Relaxed structures: Sc4RuRh2Sn

In Sc4RuRh2Sn, one Sn atom in 4 was replaced by Zn, In or Bi. All runs used one cell of 32 atoms, in which the atoms and the lattice relaxed.

Sc4RuRh2Sn (R-3m), relaxed in r2SCAN:
{"group": "R-3m", "cell": {"a": 4.632, "c": 23.157}, "sites": [["Rh", "6c", 0, 0, 0.2517], ["Ru", "3a", 0, 0, 0], ["Sc", "6c", 0, 0, 0.1156], ["Sc", "6c", 0, 0, 0.3693], ["Sn", "3b", 0, 0, 0.5]]}

Sc4RuRh2Sn (R-3m), relaxed in PBEsol:
{"group": "R-3m", "cell": {"a": 4.593, "c": 22.961}, "sites": [["Rh", "6c", 0, 0, 0.2517], ["Ru", "3a", 0, 0, 0], ["Sc", "6c", 0, 0, 0.1157], ["Sc", "6c", 0, 0, 0.3694], ["Sn", "3b", 0, 0, 0.5]]}

Sc4RuRh2Sn (R-3m), relaxed in HSE06:
{"group": "R-3m", "cell": {"a": 4.619, "c": 23.183}, "sites": [["Rh", "6c", 0, 0, 0.2522], ["Ru", "3a", 0, 0, 0], ["Sc", "6c", 0, 0, 0.1153], ["Sc", "6c", 0, 0, 0.3693], ["Sn", "3b", 0, 0, 0.5]]}

Sc4RuRh2Sn (R-3m), relaxed in HISS:
{"group": "R-3m", "cell": {"a": 4.61, "c": 23.12}, "sites": [["Rh", "6c", 0, 0, 0.2521], ["Ru", "3a", 0, 0, 0], ["Sc", "6c", 0, 0, 0.1156], ["Sc", "6c", 0, 0, 0.3694], ["Sn", "3b", 0, 0, 0.5]]}

Zn substituting for Sn in Sc4RuRh2Sn (R-3m), 1 in 4, relaxed in r2SCAN:
{"group": "R-3m", "cell": {"a": 9.237, "c": 22.938}, "sites": [["Rh", "6c", 0, 0, 0.2501], ["Rh", "18h", 0.0003, 0.5002, 0.2507], ["Ru", "3a", 0, 0, 0], ["Ru", "9e", 0, 0.5, 0], ["Sc", "6c", 0, 0, 0.1155], ["Sc", "6c", 0, 0, 0.3715], ["Sc", "18h", 0.0024, 0.5012, 0.3695], ["Sc", "18h", 0.0092, 0.5046, 0.1179], ["Sn", "9d", 0, 0.5, 0.5], ["Zn", "3b", 0, 0, 0.5]]}

Zn substituting for Sn in Sc4RuRh2Sn (R-3m), 1 in 4, relaxed in PBEsol:
{"group": "R-3m", "cell": {"a": 9.16, "c": 22.752}, "sites": [["Rh", "6c", 0, 0, 0.25], ["Rh", "18h", 0.0002, 0.5001, 0.7508], ["Ru", "3b", 0, 0, 0.5], ["Ru", "9d", 0, 0.5, 0.5], ["Sc", "6c", 0, 0, 0.1285], ["Sc", "6c", 0, 0, 0.3844], ["Sc", "18h", 0.0024, 0.5012, 0.8696], ["Sc", "18h", 0.009, 0.5045, 0.6179], ["Sn", "9e", 0, 0.5, 0], ["Zn", "3a", 0, 0, 0]]}

Zn substituting for Sn in Sc4RuRh2Sn (R-3m), 1 in 4, relaxed in HSE06:
{"group": "R-3m", "cell": {"a": 9.216, "c": 22.958}, "sites": [["Rh", "6c", 0, 0, 0.2496], ["Rh", "18h", 0, 0.5, 0.751], ["Ru", "3b", 0, 0, 0.5], ["Ru", "9d", 0, 0.5, 0.5], ["Sc", "6c", 0, 0, 0.1287], ["Sc", "6c", 0, 0, 0.3846], ["Sc", "18h", 0.0018, 0.5009, 0.8695], ["Sc", "18h", 0.0086, 0.5043, 0.6176], ["Sn", "9e", 0, 0.5, 0], ["Zn", "3a", 0, 0, 0]]}

Zn substituting for Sn in Sc4RuRh2Sn (R-3m), 1 in 4, relaxed in HISS:
{"group": "R-3m", "cell": {"a": 9.199, "c": 22.895}, "sites": [["Rh", "6c", 0, 0, 0.2503], ["Rh", "18h", 0.0002, 0.5001, 0.7492], ["Ru", "3a", 0, 0, 0], ["Ru", "9e", 0, 0.5, 0], ["Sc", "6c", 0, 0, 0.1158], ["Sc", "6c", 0, 0, 0.3715], ["Sc", "18h", 0.0016, 0.5008, 0.3696], ["Sc", "18h", 0.0089, 0.5045, 0.1179], ["Sn", "9d", 0, 0.5, 0.5], ["Zn", "3b", 0, 0, 0.5]]}

In substituting for Sn in Sc4RuRh2Sn (R-3m), 1 in 4, relaxed in r2SCAN:
{"group": "R-3m", "cell": {"a": 9.268, "c": 23.11}, "sites": [["In", "3a", 0, 0, 0], ["Rh", "6c", 0, 0, 0.2485], ["Rh", "18h", 0.0003, 0.5002, 0.7512], ["Ru", "3b", 0, 0, 0.5], ["Ru", "9d", 0, 0.5, 0.5], ["Sc", "6c", 0, 0, 0.1304], ["Sc", "6c", 0, 0, 0.3845], ["Sc", "18h", 0.0001, 0.5, 0.1308], ["Sc", "18h", 0.0006, 0.5003, 0.6158], ["Sn", "9e", 0, 0.5, 0]]}

In substituting for Sn in Sc4RuRh2Sn (R-3m), 1 in 4, relaxed in PBEsol:
{"group": "R-3m", "cell": {"a": 9.19, "c": 22.917}, "sites": [["In", "3a", 0, 0, 0], ["Rh", "6c", 0, 0, 0.2486], ["Rh", "18h", 0.0003, 0.5001, 0.7512], ["Ru", "3b", 0, 0, 0.5], ["Ru", "9d", 0, 0.5, 0.5], ["Sc", "6c", 0, 0, 0.1303], ["Sc", "6c", 0, 0, 0.3844], ["Sc", "18h", 0, 0.5, 0.1307], ["Sc", "18h", 0.0006, 0.5003, 0.6159], ["Sn", "9e", 0, 0.5, 0]]}

In substituting for Sn in Sc4RuRh2Sn (R-3m), 1 in 4, relaxed in HSE06:
{"group": "R-3m", "cell": {"a": 9.243, "c": 23.133}, "sites": [["In", "3b", 0, 0, 0.5], ["Rh", "6c", 0, 0, 0.2519], ["Rh", "18h", 0.0001, 0.5, 0.2516], ["Ru", "3a", 0, 0, 0], ["Ru", "9e", 0, 0.5, 0], ["Sc", "6c", 0, 0, 0.1153], ["Sc", "6c", 0, 0, 0.3696], ["Sc", "18h", 0.0002, 0.5001, 0.6308], ["Sc", "18h", 0.0005, 0.5003, 0.1155], ["Sn", "9d", 0, 0.5, 0.5]]}

In substituting for Sn in Sc4RuRh2Sn (R-3m), 1 in 4, relaxed in HISS:
{"group": "R-3m", "cell": {"a": 9.226, "c": 23.06}, "sites": [["In", "3a", 0, 0, 0], ["Rh", "6c", 0, 0, 0.2483], ["Rh", "18h", 0, 0.5, 0.7514], ["Ru", "3b", 0, 0, 0.5], ["Ru", "9d", 0, 0.5, 0.5], ["Sc", "6c", 0, 0, 0.1302], ["Sc", "6c", 0, 0, 0.3844], ["Sc", "18h", 0.0003, 0.5001, 0.1307], ["Sc", "18h", 0.0006, 0.5003, 0.6159], ["Sn", "9e", 0, 0.5, 0]]}

Bi substituting for Sn in Sc4RuRh2Sn (R-3m), 1 in 4, relaxed in r2SCAN:
{"group": "R-3m", "cell": {"a": 9.267, "c": 23.348}, "sites": [["Bi", "3a", 0, 0, 0], ["Rh", "6c", 0, 0, 0.2477], ["Rh", "18h", 0.0022, 0.5011, 0.2466], ["Ru", "3b", 0, 0, 0.5], ["Ru", "9d", 0, 0.5, 0.5], ["Sc", "6c", 0, 0, 0.1321], ["Sc", "6c", 0, 0, 0.3847], ["Sc", "18h", 0.0014, 0.5007, 0.1305], ["Sc", "18h", 0.0025, 0.5012, 0.3856], ["Sn", "9e", 0, 0.5, 0]]}

Bi substituting for Sn in Sc4RuRh2Sn (R-3m), 1 in 4, relaxed in PBEsol:
{"group": "R-3m", "cell": {"a": 9.191, "c": 23.13}, "sites": [["Bi", "3a", 0, 0, 0], ["Rh", "6c", 0, 0, 0.2479], ["Rh", "18h", 0.002, 0.501, 0.2468], ["Ru", "3b", 0, 0, 0.5], ["Ru", "9d", 0, 0.5, 0.5], ["Sc", "6c", 0, 0, 0.1319], ["Sc", "6c", 0, 0, 0.3845], ["Sc", "18h", 0.0013, 0.5006, 0.1304], ["Sc", "18h", 0.0025, 0.5012, 0.3854], ["Sn", "9e", 0, 0.5, 0]]}

Bi substituting for Sn in Sc4RuRh2Sn (R-3m), 1 in 4, relaxed in HSE06:
{"group": "R-3m", "cell": {"a": 9.239, "c": 23.393}, "sites": [["Bi", "3a", 0, 0, 0], ["Rh", "6c", 0, 0, 0.2472], ["Rh", "18h", 0.0019, 0.5009, 0.2461], ["Ru", "3b", 0, 0, 0.5], ["Ru", "9d", 0, 0.5, 0.5], ["Sc", "6c", 0, 0, 0.1322], ["Sc", "6c", 0, 0, 0.3851], ["Sc", "18h", 0.0014, 0.5007, 0.1306], ["Sc", "18h", 0.0025, 0.5012, 0.3859], ["Sn", "9e", 0, 0.5, 0]]}

Bi substituting for Sn in Sc4RuRh2Sn (R-3m), 1 in 4, relaxed in HISS:
{"group": "R-3m", "cell": {"a": 9.221, "c": 23.337}, "sites": [["Bi", "3a", 0, 0, 0], ["Rh", "6c", 0, 0, 0.2474], ["Rh", "18h", 0.0019, 0.5009, 0.2463], ["Ru", "3b", 0, 0, 0.5], ["Ru", "9d", 0, 0.5, 0.5], ["Sc", "6c", 0, 0, 0.1322], ["Sc", "6c", 0, 0, 0.3849], ["Sc", "18h", 0.0014, 0.5007, 0.1305], ["Sc", "18h", 0.0025, 0.5013, 0.3857], ["Sn", "9e", 0, 0.5, 0]]}
